Computed properties of VMnGaC (P63mc)

The starting structure is a calculated one from the Open Quantum Materials Database.

PBEsol: plane-wave DFT (VASP), gave the structure
MACE-MPA-0: machine-learned potential, relaxed for itself
r2SCAN+rVV10: meta-GGA DFT (VASP), relaxed for itself

Computing times, on virtual CPUs of a shared Intel Xeon server
Method | k-points | One run
PBEsol (VASP) | 15×15×3 | not given
OFR2 (VASP) | 15×15×3 | not given
r2SCAN+rVV10 (VASP) | 15×15×3 | not given
MACE-MPA-0 | n/a | under 1 s on 1 CPU
PBEsol+DMFT (w2dynamics) | 20×20×4 | 13 min on 8 CPUs
One run is the wall time to compute the 8-atom cell from scratch, at fixed geometry with those k-points, plus any analysis of its bands, orbitals and charges, which differs between methods. DMFT's k-points and times are for primitive cells, which can have fewer atoms, and one run covers its bands and all the iterations of its loop.

The formation energy's elemental references include diamond-cubic C and antiferromagnetic fcc Mn. The anisotropy is the energy with the spins across an axis, as a mean over such directions, less that with them along it. Here that axis is the crystal's main axis of symmetry. It is the spin-orbit part alone, with no dipolar or shape energy, for a perfectly ordered crystal at 0 K, from the magnetic force theorem on a finer k-mesh than the one listed (in the first method, 26×26×5). In tests on 17 metals, PBEsol gave the measured sign for 16, but came within a factor of two for only 10. Bulk VMnGaC was computed with parallel spins. At its relaxed geometry under PBEsol, one antiparallel start ends about 85 meV per magnetic atom higher, and no other order was tried.

Hexagonal, P63mc (No. 186), with a = 2.895 Å, c = 12.357 Å
C 2a (0, 0, 0.4092)
V 2b (1/3, 2/3, 0.0002)
Mn 2b (1/3, 2/3, 0.3330)
Ga 2b (2/3, 1/3, 0.1691)

Property | Method and value
Formation energy (eV/atom) | PBEsol gives −0.383, MACE-MPA-0 gives −0.338
Spin moment per atom (μB) | PBEsol gives 0.44, r2SCAN+rVV10 gives 0.74
Volume per atom (Å³) | PBEsol gives 11.21, MACE-MPA-0 gives 11.39
Magnetocrystalline anisotropy (positive for an easy axis), in meV/atom | PBEsol gives −0.031

It has no band gap in PBEsol, and the states at the Fermi level are mainly Mn d and V d. Dynamical mean-field theory (PBEsol+DMFT in w2dynamics; U = 6 eV and J = 0.76 eV on Mn d; U = 4.9 eV and J = 0.64 eV on V d) describes the paramagnet at 600 K. Such results depend on U and J. The paramagnet is a metal whose quasiparticles are damped, so its mass enhancement is rough. It has a mass enhancement of 2.0 and unscreened d moments of up to 1.1 μB.

At 0 K, MACE-MPA-0 finds no imaginary vibration in a supercell of 32 atoms.